Crystal record: FeNiW2O8 (P2)

The starting structure is that of FeWO4 (P2/c), with half of the Fe replaced by Ni in one ordered arrangement.

We optimised the atoms and lattice with plane-wave PBEsol in VASP, keeping the symmetry. We then ran r2SCAN (VASP) on the result. For comparison we relaxed it with the machine-learned potential MACE-MPA-0.

Computing times, on virtual CPUs of a shared server
Method | k-points | One run
PBEsol (VASP) | 6×5×6 | 2.2 min on 8 CPUs
r2SCAN (VASP) | 6×5×6 | 5.8 min on 16 CPUs
HSE06 (VASP) | 4×3×3 | 18 min on 16 CPUs
MACE-MPA-0 | n/a | under 1 s on 1 CPU
One run is the wall time to compute the 12-atom cell from scratch, at fixed geometry with those k-points, plus any analysis of its bands, orbitals and charges, which differs between methods.

The density of states is a broadened average over interpolated bands, and can be 20% or more from the value at the Fermi level itself. The orbitals' densities at the program's own Fermi level add up to more than the PBEsol density of states. Two such values in three are over 10% too low, and some by half. PBEsol often misses the gap of magnetic compounds like this one. The spins were started parallel, and another order may lie lower. The k-mesh alone can make changes of about 3% in the density of states, so its trend here is hardly resolved.

The crystal is monoclinic, P2 (No. 3), with a = 4.588 Å, b = 5.642 Å, c = 4.925 Å, β = 90.2°. Its sites are O 2e (0.240, 0.378, 0.344), 2e (0.763, 0.624, 0.156), 2e (0.278, 0.891, 0.322), 2e (0.724, 0.113, 0.175); Fe 1a (0, 0.339, 0); Ni 1b (0, 0.653, 1/2); W 1d (1/2, 0.173, 1/2), 1c (1/2, 0.823, 0).

Formation energy (eV/atom): PBEsol gives −1.780
Spin moment per atom (μB): PBEsol gives 0.50, r2SCAN gives 0.50
Volume per atom (Å³): PBEsol gives 10.62, MACE-MPA-0 gives 11.62
Bulk modulus (GPa): MACE-MPA-0 gives 141
Density of states within 0.4 eV of E_F (states/eV per atom): PBEsol gives 0.33, r2SCAN gives 0.22

It has no band gap in PBEsol.

At 0 K, MACE-MPA-0 finds no imaginary vibration in a supercell of 48 atoms.